Relaxed structures: DyAlO3

Films of DyAlO3 with (001) faces were cut to different thicknesses. Each has the bulk's composition, and bare surfaces. The in-plane lattice was held at the bulk's, and all atoms relaxed.

DyAlO3 (Pnma), spin-polarized, relaxed in PBEsol:
{"group": "Pnma", "cell": {"a": 5.313, "b": 7.386, "c": 5.171}, "sites": [["Al", "4a", 0, 0, 0], ["Dy", "4c", 0.0491, 0.25, 0.4889], ["O", "4c", 0.02, 0.75, 0.0839], ["O", "8d", 0.2066, 0.5438, 0.7064]]}
